Relaxed structures: Pb2Cd2SSe3

In Pb2Cd2SSe3, every Cd atom was replaced by Zn or Hg. Each began in the structure of Pb2Cd2SSe3, and the atoms and the lattice relaxed within its symmetry.

Pb2Cd2SSe3 (Pm), relaxed in PBE (GPAW):
{"group": "Pm", "cell": {"a": 7.239, "b": 4.185, "c": 7.239, "beta": 109.36}, "sites": [["Cd", "1a", 0.5151, 0, 0.5154], ["Cd", "1b", 0.5068, 0.5, 0.9915], ["Pb", "1a", 0.9994, 0, 0.0002], ["Pb", "1b", 0.9983, 0.5, 0.4997], ["S", "1b", 0.7205, 0.5, 0.7395], ["Se", "1a", 0.2742, 0, 0.7568], ["Se", "1a", 0.7184, 0, 0.2408], ["Se", "1b", 0.2673, 0.5, 0.2562]]}

Pb2Hg2SSe3 (Pm), held on the lattice of Pb2Cd2SSe3, relaxed in PBE (GPAW):
{"group": "Pm", "cell": {"a": 7.239, "b": 4.185, "c": 7.239, "beta": 109.36}, "sites": [["Hg", "1a", 0.5057, 0, 0.5063], ["Hg", "1b", 0.5029, 0.5, 0.9958], ["Pb", "1a", 0.9923, 0, 0.9941], ["Pb", "1b", 0.9969, 0.5, 0.5023], ["S", "1b", 0.7362, 0.5, 0.7454], ["Se", "1a", 0.2732, 0, 0.7555], ["Se", "1a", 0.7288, 0, 0.2455], ["Se", "1b", 0.2639, 0.5, 0.2548]]}
